Relaxed structures: Ba2SbSnP

Films of Ba2SbSnP with (100) faces were cut to different thicknesses. Each has the bulk's composition, and bare surfaces. Indices refer to the conventional cell of the ordered crystal (P21/m). The in-plane lattice was held at the bulk's, and all atoms relaxed.

Ba2SbSnP (P21/m), relaxed in PBEsol (VASP):
{"group": "P2_1/m", "cell": {"a": 7.765, "b": 4.58, "c": 10.824, "beta": 108.67}, "sites": [["Ba", "2e", 0.223, 0.75, 0.3877], ["Ba", "2e", 0.2242, 0.75, 0.9848], ["P", "2e", 0.1676, 0.25, 0.1818], ["Sb", "2e", 0.3059, 0.25, 0.6504], ["Sn", "2e", 0.4986, 0.75, 0.796]]}

Ba2SbSnP (P21/m), relaxed in LDA (SIESTA):
{"group": "P2_1/m", "cell": {"a": 7.333, "b": 4.534, "c": 11.179, "beta": 107.01}, "sites": [["Ba", "2e", 0.1642, 0.75, 0.3764], ["Ba", "2e", 0.2349, 0.25, 0.9934], ["P", "2e", 0.0105, 0.25, 0.1775], ["Sb", "2e", 0.3321, 0.25, 0.6205], ["Sn", "2e", 0.3179, 0.75, 0.7784]]}

The (100) surface of Ba2SbSnP (P21/m), 7.4 Å film, relaxed in HSE06 (VASP):
10
Lattice="4.5857 0 0 0 11.4646 0 0 0 17.889" pbc="T T F"
P 1.146 1.518 6.532
Ba 3.439 10.86 6.882
Ba 3.439 3.65 7.112
Sb 1.146 6.544 7.534
Sn 3.439 7.821 8.83
Sn 1.146 1.01 9.059
Sb 3.439 2.288 10.355
Ba 1.146 5.182 10.777
Ba 1.146 9.436 11.007
P 3.439 7.314 11.357

The (100) surface of Ba2SbSnP (P21/m), 7.4 Å film, relaxed in PBEsol (VASP):
10
Lattice="4.5796 0 0 0 10.8238 0 0 0 17.889" pbc="T T F"
P 1.145 1.451 6.394
Ba 3.435 10.088 6.783
Ba 3.435 3.494 7.117
Sb 1.145 6.379 7.603
Sn 1.145 0.842 8.859
Sn 3.435 7.496 9.03
Sb 3.435 1.959 10.286
Ba 1.145 4.845 10.772
Ba 1.145 9.074 11.106
P 3.435 6.887 11.495

The (100) surface of Ba2SbSnP (P21/m), 7.4 Å film, relaxed in r2SCAN (VASP):
10
Lattice="4.6161 0 0 0 11.2871 0 0 0 17.889" pbc="T T F"
P 1.154 1.493 6.459
Ba 3.462 10.609 6.813
Ba 3.462 3.613 7.089
Sb 1.154 6.53 7.563
Sn 3.462 7.755 8.923
Sn 1.154 0.94 8.966
Sb 3.462 2.165 10.326
Ba 1.154 5.083 10.8
Ba 1.154 9.374 11.076
P 3.462 7.202 11.43

The (100) surface of Ba2SbSnP (P21/m), 7.4 Å film, relaxed in LDA (SIESTA):
10
Lattice="4.5354 0 0 0 11.4448 0 0 0 17.889" pbc="T T F"
P 1.134 1.546 6.576
Ba 3.402 10.91 6.991
Ba 3.402 3.654 7.179
Sb 1.134 6.468 7.513
Sn 3.402 7.797 8.764
Sn 1.134 1.019 9.125
Sb 3.402 2.349 10.376
Ba 1.134 5.163 10.71
Ba 1.134 9.351 10.898
P 3.402 7.27 11.313

The (100) surface of Ba2SbSnP (P21/m), 14.7 Å film, relaxed in HSE06 (VASP):
20
Lattice="4.5857 0 0 0 11.4646 0 0 0 25.2442" pbc="T T F"
P 1.146 1.565 6.599
Ba 3.439 10.908 6.932
Ba 3.439 3.7 7.236
Sb 1.146 6.415 7.648
Sn 3.439 7.763 8.828
Sn 1.146 1.028 9.107
Sb 3.439 2.261 10.455
Ba 1.146 9.492 10.954
Ba 1.146 5.095 11.078
P 3.439 7.275 11.359
P 1.146 10.389 13.885
Ba 3.439 1.104 14.166
Ba 3.439 8.172 14.29
Sb 1.146 3.939 14.789
Sn 3.439 5.171 16.137
Sn 1.146 9.901 16.417
Sb 3.439 11.249 17.596
Ba 1.146 2.499 18.008
Ba 1.146 6.756 18.312
P 3.439 4.634 18.645

The (100) surface of Ba2SbSnP (P21/m), 14.7 Å film, relaxed in PBEsol (VASP):
20
Lattice="4.5796 0 0 0 10.8238 0 0 0 25.2442" pbc="T T F"
P 1.145 1.489 6.381
Ba 3.435 10.131 6.745
Ba 3.435 3.532 7.143
Sb 1.145 6.243 7.565
Sn 1.145 0.875 8.834
Sn 3.435 7.425 8.905
Sb 3.435 1.937 10.316
Ba 1.145 4.726 10.969
Ba 1.145 9.084 10.969
P 3.435 6.812 11.368
P 1.145 9.864 13.876
Ba 3.435 1.127 14.276
Ba 3.435 7.593 14.275
Sb 1.145 3.915 14.928
Sn 1.145 9.252 16.339
Sn 3.435 4.978 16.41
Sb 3.435 10.433 17.68
Ba 1.145 2.321 18.102
Ba 1.145 6.545 18.499
P 3.435 4.364 18.863

The (100) surface of Ba2SbSnP (P21/m), 14.7 Å film, relaxed in r2SCAN (VASP):
20
Lattice="4.6161 0 0 0 11.2871 0 0 0 25.2442" pbc="T T F"
P 1.154 1.524 6.463
Ba 3.462 10.64 6.797
Ba 3.462 3.646 7.145
Sb 1.154 6.394 7.577
Sn 3.462 7.677 8.839
Sn 1.154 0.952 8.951
Sb 3.462 2.122 10.372
Ba 1.154 4.969 11.036
Ba 1.154 9.399 10.952
P 3.462 7.132 11.348
P 1.154 10.259 13.896
Ba 3.462 1.134 14.209
Ba 3.462 7.991 14.292
Sb 1.154 3.981 14.873
Sn 3.462 5.151 16.294
Sn 1.154 9.713 16.405
Sb 3.462 10.996 17.667
Ba 1.154 2.457 18.099
Ba 1.154 6.751 18.447
P 3.462 4.579 18.781

The (100) surface of Ba2SbSnP (P21/m), 14.7 Å film, relaxed in LDA (SIESTA):
20
Lattice="4.5354 0 0 0 11.4448 0 0 0 25.2442" pbc="T T F"
P 1.134 1.608 6.807
Ba 3.402 10.975 7.196
Ba 3.402 3.714 7.457
Sb 1.134 6.339 7.767
Sn 3.402 7.747 8.879
Sn 1.134 1.063 9.339
Sb 3.402 2.366 10.636
Ba 1.134 9.417 10.957
Ba 1.134 5.112 11.164
P 3.402 7.269 11.442
P 1.134 10.364 13.802
Ba 3.402 1.076 14.08
Ba 3.402 8.217 14.287
Sb 1.134 3.823 14.608
Sn 3.402 5.126 15.905
Sn 1.134 9.886 16.366
Sb 3.402 11.294 17.477
Ba 1.134 2.474 17.787
Ba 1.134 6.658 18.048
P 3.402 4.581 18.437

The (100) surface of Ba2SbSnP (P21/m), 22.1 Å film, relaxed in HSE06 (VASP):
30
Lattice="4.5857 0 0 0 11.4646 0 0 0 32.5993" pbc="T T F"
P 1.146 1.545 6.642
Ba 3.439 10.886 6.978
Ba 3.439 3.677 7.292
Sb 1.146 6.39 7.719
Sn 3.439 7.746 8.891
Sn 1.146 1.007 9.146
Sb 3.439 2.225 10.508
Ba 1.146 9.491 11.014
Ba 1.146 5.072 11.155
P 3.439 7.265 11.428
P 1.146 10.418 13.942
Ba 3.439 1.128 14.274
Ba 3.439 8.187 14.344
Sb 1.146 3.833 14.881
Sn 3.439 5.116 16.145
Sn 1.146 9.915 16.455
Sb 3.439 11.198 17.718
Ba 1.146 2.439 18.325
Ba 1.146 6.844 18.255
P 3.439 4.613 18.657
P 1.146 7.766 21.171
Ba 3.439 9.959 21.445
Ba 3.439 5.54 21.586
Sb 1.146 1.341 22.092
Sn 3.439 2.56 23.453
Sn 1.146 7.285 23.708
Sb 3.439 8.641 24.881
Ba 1.146 11.354 25.308
Ba 1.146 4.146 25.621
P 3.439 2.022 25.958

The (100) surface of Ba2SbSnP (P21/m), 22.1 Å film, relaxed in PBEsol (VASP):
30
Lattice="4.5796 0 0 0 10.8238 0 0 0 32.5993" pbc="T T F"
P 1.145 1.5 6.377
Ba 3.435 10.141 6.745
Ba 3.435 3.539 7.15
Sb 1.145 6.245 7.57
Sn 1.145 0.882 8.828
Sn 3.435 7.429 8.904
Sb 3.435 1.934 10.317
Ba 1.145 4.723 10.992
Ba 1.145 9.093 10.958
P 3.435 6.821 11.37
P 1.145 9.893 13.862
Ba 3.435 1.148 14.279
Ba 3.435 7.622 14.261
Sb 1.145 3.804 14.865
Sn 3.435 4.897 16.285
Sn 1.145 9.294 16.314
Sb 3.435 10.386 17.734
Ba 1.145 2.219 18.32
Ba 1.145 6.569 18.338
P 3.435 4.298 18.737
P 1.145 7.37 21.229
Ba 3.435 5.097 21.641
Ba 3.435 9.468 21.607
Sb 1.145 1.433 22.282
Sn 1.145 6.762 23.695
Sn 3.435 2.485 23.772
Sb 3.435 7.946 25.03
Ba 1.145 10.652 25.449
Ba 1.145 4.049 25.854
P 3.435 1.867 26.223

The (100) surface of Ba2SbSnP (P21/m), 22.1 Å film, relaxed in r2SCAN (VASP):
30
Lattice="4.6161 0 0 0 11.2871 0 0 0 32.5993" pbc="T T F"
P 1.154 1.528 6.47
Ba 3.462 10.644 6.803
Ba 3.462 3.648 7.157
Sb 1.154 6.395 7.593
Sn 3.462 7.679 8.853
Sn 1.154 0.955 8.957
Sb 3.462 2.117 10.382
Ba 1.154 9.409 10.96
Ba 1.154 4.962 11.057
P 3.462 7.135 11.363
P 1.154 10.282 13.903
Ba 3.462 1.152 14.252
Ba 3.462 8.007 14.292
Sb 1.154 3.862 14.865
Sn 3.462 5.072 16.207
Sn 1.154 9.726 16.392
Sb 3.462 10.936 17.734
Ba 1.154 2.36 18.347
Ba 1.154 6.791 18.307
P 3.462 4.516 18.696
P 1.154 7.663 21.236
Ba 3.462 9.836 21.542
Ba 3.462 5.39 21.64
Sb 1.154 1.394 22.217
Sn 3.462 2.556 23.642
Sn 1.154 7.12 23.747
Sb 3.462 8.403 25.006
Ba 1.154 11.15 25.442
Ba 1.154 4.155 25.796
P 3.462 1.983 26.13

The (100) surface of Ba2SbSnP (P21/m), 22.1 Å film, relaxed in LDA (SIESTA):
30
Lattice="4.5354 0 0 0 11.4448 0 0 0 32.5993" pbc="T T F"
P 1.134 1.591 7.051
Ba 3.402 10.958 7.449
Ba 3.402 3.693 7.713
Sb 1.134 6.311 8.036
Sn 3.402 7.723 9.139
Sn 1.134 1.046 9.582
Sb 3.402 2.334 10.888
Ba 1.134 9.406 11.201
Ba 1.134 5.087 11.439
P 3.402 7.254 11.707
P 1.134 10.401 14.032
Ba 3.402 1.105 14.343
Ba 3.402 8.259 14.523
Sb 1.134 3.699 14.849
Sn 3.402 5.073 16.015
Sn 1.134 9.932 16.584
Sb 3.402 11.306 17.75
Ba 1.134 6.746 18.076
Ba 1.134 2.456 18.257
P 3.402 4.604 18.567
P 1.134 7.751 20.893
Ba 3.402 9.919 21.16
Ba 3.402 5.599 21.398
Sb 1.134 1.226 21.712
Sn 3.402 2.515 23.017
Sn 1.134 7.282 23.46
Sb 3.402 8.694 24.564
Ba 1.134 11.312 24.886
Ba 1.134 4.047 25.15
P 3.402 1.97 25.549
